Relaxed structures: Ni2SiGe

In Ni2SiGe at 12 GPa, every Ni atom was replaced by V, Zr or Hf. Each began in the structure of Ni2SiGe, and the atoms and the lattice relaxed at 12 GPa within its symmetry.

Ni2SiGe (Fm-3m), at 12 GPa, relaxed in optB88-vdW (CP2K):
{"group": "Fm-3m", "cell": {"a": 5.723}, "sites": [["Ge", "4a", 0, 0, 0], ["Ni", "8c", 0.25, 0.25, 0.25], ["Si", "4b", 0, 0, 0.5]]}

V2SiGe (Fm-3m), at 12 GPa, relaxed in r2SCAN (VASP):
{"group": "Fm-3m", "cell": {"a": 5.872}, "sites": [["Ge", "4a", 0, 0, 0], ["Si", "4b", 0, 0, 0.5], ["V", "8c", 0.25, 0.25, 0.25]]}

V2SiGe (Fm-3m), at 12 GPa, relaxed in PBEsol (Quantum ESPRESSO):
{"group": "Fm-3m", "cell": {"a": 5.845}, "sites": [["Ge", "4a", 0, 0, 0], ["Si", "4b", 0, 0, 0.5], ["V", "8c", 0.25, 0.25, 0.25]]}

V2SiGe (Fm-3m), at 12 GPa, relaxed in optB88-vdW (CP2K):
{"group": "Fm-3m", "cell": {"a": 5.93}, "sites": [["Ge", "4a", 0, 0, 0], ["Si", "4b", 0, 0, 0.5], ["V", "8c", 0.25, 0.25, 0.25]]}

Zr2SiGe (Fm-3m), at 12 GPa, relaxed in r2SCAN (VASP):
{"group": "Fm-3m", "cell": {"a": 6.492}, "sites": [["Ge", "4a", 0, 0, 0], ["Si", "4b", 0, 0, 0.5], ["Zr", "8c", 0.25, 0.25, 0.25]]}

Zr2SiGe (Fm-3m), at 12 GPa, relaxed in PBEsol (Quantum ESPRESSO):
{"group": "Fm-3m", "cell": {"a": 6.438}, "sites": [["Ge", "4a", 0, 0, 0], ["Si", "4b", 0, 0, 0.5], ["Zr", "8c", 0.25, 0.25, 0.25]]}

Zr2SiGe (Fm-3m), at 12 GPa, relaxed in optB88-vdW (CP2K):
{"group": "Fm-3m", "cell": {"a": 6.536}, "sites": [["Ge", "4a", 0, 0, 0], ["Si", "4b", 0, 0, 0.5], ["Zr", "8c", 0.25, 0.25, 0.25]]}

Hf2SiGe (Fm-3m), at 12 GPa, relaxed in r2SCAN (VASP):
{"group": "Fm-3m", "cell": {"a": 6.426}, "sites": [["Ge", "4a", 0, 0, 0], ["Hf", "8c", 0.25, 0.25, 0.25], ["Si", "4b", 0, 0, 0.5]]}

Hf2SiGe (Fm-3m), at 12 GPa, relaxed in PBEsol (Quantum ESPRESSO):
{"group": "Fm-3m", "cell": {"a": 6.395}, "sites": [["Ge", "4a", 0, 0, 0], ["Hf", "8c", 0.25, 0.25, 0.25], ["Si", "4b", 0, 0, 0.5]]}

Hf2SiGe (Fm-3m), at 12 GPa, relaxed in optB88-vdW (CP2K):
{"group": "Fm-3m", "cell": {"a": 6.474}, "sites": [["Ge", "4a", 0, 0, 0], ["Hf", "8c", 0.25, 0.25, 0.25], ["Si", "4b", 0, 0, 0.5]]}
